Monoclinic Bi2Sb4Se4Te5 from first principles

The starting structure is that of Sb2Te3 (R-3m), with 4/9 of the Te replaced by Se and 1/3 of the Sb replaced by Bi in one ordered arrangement.

Method
Structure relaxed by r2SCAN+D3(BJ) in our DFT code. Also run on that structure: the hybrid HSE06+D3(BJ) (our DFT code). Relaxed separately: rVV10 (our DFT code).

Computing times, on virtual CPUs of a shared AMD EPYC server
Method | k-points | One run
r2SCAN+D3(BJ) (our DFT code) | 6×6×6 | 3.1 min on 6 CPUs
r2SCAN+D3(BJ) (VASP) | 6×6×6 | not given
rVV10 (our DFT code) | 6×6×6 | 2.5 min on 4 CPUs
r2SCAN (VASP) | 6×6×6 | not given
HSE06+D3(BJ) (our DFT code) | 3×3×3 | 71 s on 4 CPUs
HISS (our DFT code) | 3×3×3 | 2 min on 4 CPUs
One run is the wall time to compute the 15-atom cell from scratch, at fixed geometry with those k-points, plus any analysis of its bands, orbitals and charges, which differs between methods.

Spin-orbit coupling is left out of the properties listed below, though the crystal holds Bi, Sb and Te.

Structure
The crystal is monoclinic (Cm). Its primitive cell in extended XYZ format, in Å:
15
Lattice="0 -4.2112 0 -10.1704 2.1056 -0.0166 -1.258 2.1056 -10.8565" pbc="T T T"
Se -7.018 -2.106 -2.903
Se -4.004 0 -4.419
Se -4.501 2.106 -8.011
Se -0.883 0 -7.221
Sb -2.343 0 -2.277
Sb -8.342 0 -1.513
Sb -8.71 2.106 -5.036
Sb -9.249 0 -8.61
Te -3.872 -2.106 -0.837
Te -10.128 -2.106 -0.055
Te -7.149 0 -6.43
Te -10.579 0 -3.62
Te -7.693 2.106 -9.99
Bi -2.596 -2.106 -5.86
Bi -3.101 0 -9.347

Properties
Method | Band gap (eV) | Formation energy (eV/atom) | Volume per atom (Å³)
r2SCAN+D3(BJ) | 0.23 | −0.233 | 30.99
HSE06+D3(BJ) | 0.35 | n/a | n/a
rVV10 | 0.12 | −0.208 | 32.19

The r2SCAN+D3(BJ) gap is so narrow that the bands may be crossed or inverted. The machine-learned potential PET-OMAD-S+D3(BJ) disagrees on the volume per atom, giving 28.08 Å³.

Stability
At 0 K, the machine-learned potential PET-OMAD-S+D3(BJ) finds no imaginary vibration in a supercell of 60 atoms.